Cs4Sb3P3 (Cm)

The starting structure is that of Cs2P3 (Fmmm), with half of the P replaced by Sb in one ordered arrangement.

How was it computed?
The geometry is from PBE (VASP, 450 eV cutoff) under symmetry constraints. Single-point runs followed with the hybrid HSE06@PBE (GPAW) and r2SCAN (VASP). Values from the machine-learned potential PET-OMat-S follow a separate relaxation.

Computing times, on virtual CPUs of a shared server
Method | k-points | One run
PBE (VASP) | 4×4×3 | not given
r2SCAN (VASP) | 4×4×3 | not given
HSE06@PBE (GPAW) | 2×2×2 | 2.1 min on 4 CPUs
PET-OMat-S | n/a | under 1 s on 1 CPU
One run is the wall time to compute the 10-atom cell from scratch, at fixed geometry with those k-points, plus any analysis of its bands, orbitals and charges, which differs between methods.

The formation energy's elemental references include orthorhombic P. In PBE, the conduction edge lies off the points of symmetry and was only roughly located, which at times puts the electron mass 10% or more off.

Where are the atoms?
The crystal is monoclinic (Cm). Its primitive cell in extended XYZ format, in Å:
10
Lattice="4.9746 -5.4876 0.054 4.9746 5.4876 0.054 -4.8852 0 8.326" pbc="T T T"
P -2.904 0 7.16
P 2.158 0 0.966
P 5.271 0 6.058
Sb 7.61 0 1.468
Sb 2.918 0 6.972
Sb 0.221 0 2.579
Cs 2.529 -2.859 4.289
Cs 2.529 2.859 4.289
Cs 0.052 2.574 8.357
Cs 0.052 -2.574 8.357

What is known of its stability?
At 0 K, PET-OMat-S finds no imaginary vibration in a supercell of 40 atoms.

What does the calculation predict?
Property | Method and value
Band gap (eV) | PBE gives 0.51, HSE06@PBE gives 0.97, r2SCAN gives 0.72
Formation energy (eV/atom) | PBE gives −0.410, PET-OMat-S gives −0.399
Volume per atom (Å³) | PBE gives 45.75, PET-OMat-S gives 45.35
Bulk modulus (GPa) | PET-OMat-S gives 9
Harmonic-mean electron mass (m_e) | PBE gives 0.693
Harmonic-mean hole mass (m_e) | PBE gives 0.57

In PBE the gap is nearly direct; the valence edge is mainly Sb p and P p.